Relaxed structures: ZrTiSnS6

One point defect at a time was put into a sheet of ZrTiSnS6: Sn-on-Ti antisite; Sn vacancy; Zr-on-Sn antisite. The perfect cell has 36 atoms. Its lattice was held, and the atoms relaxed.

A sheet of ZrTiSnS6, relaxed in PBEsol:
36
Lattice="12.3473 0 0 -6.1737 10.6931 0 0 0 15.9138" pbc="T T F"
S -0.983 1.847 6.51
S 5.19 1.847 6.51
S 1.979 3.571 6.51
S 8.153 3.571 6.51
S -0.996 5.275 6.51
S 5.178 5.275 6.51
S -4.07 7.194 6.51
S 2.103 7.194 6.51
S -1.108 8.918 6.51
S 5.066 8.918 6.51
S -4.082 10.621 6.51
S 2.091 10.621 6.51
Ti 0 3.564 7.869
Ti 6.174 3.564 7.869
Ti -3.087 8.911 7.869
Ti 3.087 8.911 7.869
Zr 0 0 8.012
Zr 6.174 0 8.012
Sn 3.087 1.782 7.988
Sn 9.261 1.782 7.988
Zr -3.087 5.347 8.012
Zr 3.087 5.347 8.012
Sn 0 7.129 7.988
Sn 6.174 7.129 7.988
S 0.966 1.89 9.402
S 7.14 1.89 9.402
S -1.933 3.565 9.402
S 4.24 3.565 9.402
S 0.967 5.238 9.402
S 7.141 5.238 9.402
S -2.121 7.236 9.402
S 4.053 7.236 9.402
S -5.02 8.912 9.402
S 1.154 8.912 9.402
S -2.12 10.585 9.402
S 4.054 10.585 9.402

A neutral Sn-on-Ti antisite in a sheet of ZrTiSnS6, 36-atom cell, relaxed in PBEsol:
36
Lattice="12.3473 0 0 -6.1737 10.6931 0 0 0 15.9138" pbc="T T F"
S 11.325 1.756 6.479
S 5.209 1.856 6.495
S 2.077 3.583 6.479
S 8.14 3.585 6.515
S 5.222 5.26 6.489
S -1.055 5.354 6.479
S -4.079 7.239 6.489
S 2.122 7.197 6.515
S -1.125 8.929 6.495
S 5.031 8.887 6.489
S -4.088 10.603 6.515
S 2.09 10.6 6.495
Ti 6.187 3.509 7.916
Ti 3.032 8.927 7.916
Ti -3.046 8.95 7.916
Zr 6.174 0 7.962
Sn 3.072 1.791 7.96
Sn 9.276 1.791 7.96
Sn 0 3.564 7.952
Zr 3.213 5.4 7.992
Zr 9.151 5.429 7.992
Sn 0 7.111 7.96
Sn 6.174 7.129 7.96
Zr 6.157 10.557 7.992
S 1.024 1.763 9.444
S 7.132 1.866 9.401
S 4.238 3.56 9.399
S 10.276 3.578 9.444
S 7.108 5.247 9.423
S 1.048 5.352 9.444
S -2.115 7.236 9.399
S 4.077 7.26 9.423
S -5.012 8.879 9.423
S 1.137 8.93 9.401
S -2.095 10.59 9.401
S 4.051 10.589 9.399

A neutral Sn-on-Ti antisite in a sheet of ZrTiSnS6, 36-atom cell, relaxed in r2SCAN (doubtful):
36
Lattice="12.5081 0 0 -6.254 10.8323 0 0 0 15.9138" pbc="T T F"
S 11.458 1.802 6.486
S 5.259 1.884 6.519
S 2.092 3.606 6.486
S 8.24 3.611 6.525
S 5.291 5.341 6.507
S -1.042 5.424 6.486
S -4.144 7.328 6.507
S 2.134 7.307 6.525
S -1.134 9.029 6.519
S 5.107 8.996 6.507
S -4.12 10.747 6.525
S 2.129 10.752 6.519
Ti 6.257 3.57 7.949
Ti -3.094 9.05 7.949
Ti 3.09 9.044 7.949
Zr 6.254 0 7.957
Sn 3.117 1.812 7.958
Sn 9.392 1.811 7.958
Sn 0 3.611 7.956
Zr 3.219 5.466 7.961
Zr 9.292 5.471 7.961
Sn -0.001 7.21 7.958
Sn 6.254 7.222 7.956
Zr 6.251 10.728 7.961
S 1.049 1.802 9.428
S 7.248 1.885 9.391
S 4.272 3.608 9.387
S 10.417 3.606 9.428
S 7.215 5.34 9.405
S 1.042 5.424 9.428
S -2.134 7.312 9.387
S 4.144 7.331 9.405
S -5.104 8.994 9.405
S 1.135 9.029 9.391
S 4.116 10.744 9.387
S -2.129 10.751 9.391

A neutral Sn vacancy in a sheet of ZrTiSnS6, 36-atom cell, relaxed in PBEsol:
35
Lattice="12.3473 0 0 -6.1737 10.6931 0 0 0 15.9138" pbc="T T F"
S 5.357 1.894 5.974
S 8.302 3.587 6.345
S -1.21 8.739 6.347
S 5.114 5.419 6.392
S 2.274 10.664 6.361
S -4.105 7.166 6.495
S 2.14 7.294 6.455
S -0.846 5.072 6.734
S 5.192 9.111 6.749
S -0.73 1.851 6.868
S 2.4 0.128 7.157
S 2.338 3.284 7.214
Zr 6.102 0.047 7.378
Ti 6.07 3.475 7.425
Sn -0.005 7.124 7.921
Ti 3.075 9.05 7.945
Sn 9.248 1.833 7.965
Zr 9.246 5.253 7.975
Zr 3.077 5.596 7.973
Sn 6.153 7.126 8.017
Ti -3.093 8.656 7.951
Zr 0.042 0.046 8.547
Ti 0.078 3.474 8.508
S 3.81 3.282 8.72
S 3.739 0.129 8.759
S 6.876 1.844 9.06
S 6.992 5.07 9.205
S 0.959 9.112 9.169
S -2.099 7.177 9.435
S 1.036 5.417 9.546
S 4.009 7.309 9.474
S 10.196 3.583 9.594
S -4.985 8.744 9.572
S 3.865 10.658 9.553
S 0.789 1.888 9.955

A neutral Sn vacancy in a sheet of ZrTiSnS6, 36-atom cell, relaxed in r2SCAN:
35
Lattice="12.5081 0 0 -6.254 10.8323 0 0 0 15.9138" pbc="T T F"
S 5.466 1.915 5.978
S 8.418 3.618 6.359
S 5.19 5.49 6.397
S -1.204 8.855 6.377
S 2.303 10.805 6.391
S -4.164 7.272 6.5
S 2.141 7.386 6.467
S -0.869 5.18 6.728
S 5.25 9.198 6.752
S -0.764 1.873 6.866
S 2.446 0.112 7.163
S 2.379 3.347 7.207
Zr 6.187 0.055 7.401
Ti 6.163 3.518 7.426
Sn -0.008 7.217 7.929
Sn 9.367 1.849 7.965
Zr 9.368 5.333 7.96
Zr 3.114 5.665 7.962
Sn 6.234 7.216 7.998
Ti -3.142 8.772 7.968
Ti 3.113 9.151 7.966
Zr 0.041 0.055 8.528
Ti 0.064 3.517 8.5
S 3.848 3.348 8.719
S 3.784 0.111 8.77
S 6.992 1.875 9.063
S 7.097 5.18 9.196
S 0.978 9.198 9.179
S -2.116 7.269 9.428
S 1.038 5.489 9.527
S 4.086 7.382 9.46
S 3.925 10.805 9.54
S 10.317 3.62 9.567
S -5.077 8.854 9.554
S 0.762 1.917 9.95

A neutral Zr-on-Sn antisite in a sheet of ZrTiSnS6, 36-atom cell, relaxed in PBEsol:
36
Lattice="12.3473 0 0 -6.1737 10.6931 0 0 0 15.9138" pbc="T T F"
S 5.183 1.837 6.517
S -0.968 1.871 6.513
S 1.991 3.57 6.517
S 8.134 3.571 6.527
S 5.191 5.249 6.513
S -0.986 5.259 6.527
S -4.061 7.21 6.527
S 2.095 7.206 6.503
S -1.136 8.92 6.513
S 5.059 8.905 6.503
S -4.087 10.633 6.517
S 2.106 10.622 6.503
Ti 0.042 3.529 7.933
Ti 6.122 3.546 7.933
Ti 3.087 8.911 7.896
Ti -3.077 8.965 7.933
Zr 3.087 1.782 7.952
Sn 9.258 1.81 7.976
Zr -3.087 5.347 7.996
Zr 3.082 5.366 7.967
Sn -0.023 7.113 7.976
Sn 6.199 7.117 7.976
Zr 0.019 10.688 7.967
Zr 6.16 10.679 7.967
S 0.993 1.845 9.386
S 7.128 1.874 9.404
S -1.937 3.565 9.41
S 4.188 3.564 9.386
S 0.987 5.236 9.404
S 7.143 5.242 9.41
S -2.119 7.233 9.41
S 4.068 7.232 9.388
S -5.027 8.93 9.404
S 1.143 8.901 9.388
S -2.094 10.631 9.386
S 4.05 10.6 9.388

A neutral Zr-on-Sn antisite in a sheet of ZrTiSnS6, 36-atom cell, relaxed in r2SCAN (doubtful):
36
Lattice="12.5081 0 0 -6.254 10.8323 0 0 0 15.9138" pbc="T T F"
S -0.992 1.893 6.523
S 5.252 1.868 6.531
S 2.011 3.614 6.531
S 8.247 3.605 6.529
S -0.991 5.339 6.529
S 5.262 5.329 6.523
S -4.128 7.304 6.529
S 2.114 7.308 6.523
S -1.143 9.027 6.523
S 5.122 9.009 6.523
S -4.136 10.766 6.531
S 2.145 10.764 6.523
Ti 0.034 3.589 7.949
Ti 6.218 3.592 7.949
Ti 3.127 9.027 7.94
Ti -3.125 9.068 7.949
Zr 3.127 1.805 7.955
Sn 9.38 1.828 7.959
Zr -3.127 5.416 7.968
Zr 3.126 5.436 7.961
Sn -0.019 7.21 7.959
Sn 6.274 7.211 7.959
Zr 0.017 10.823 7.961
Zr 6.237 10.822 7.961
S 1.003 1.869 9.38
S 7.245 1.892 9.39
S -1.987 3.601 9.389
S 4.245 3.613 9.38
S 0.993 5.328 9.39
S 7.24 5.337 9.389
S -2.125 7.31 9.389
S 4.139 7.314 9.384
S -5.111 9.028 9.39
S 1.137 9.007 9.384
S -2.12 10.766 9.38
S 4.105 10.76 9.384
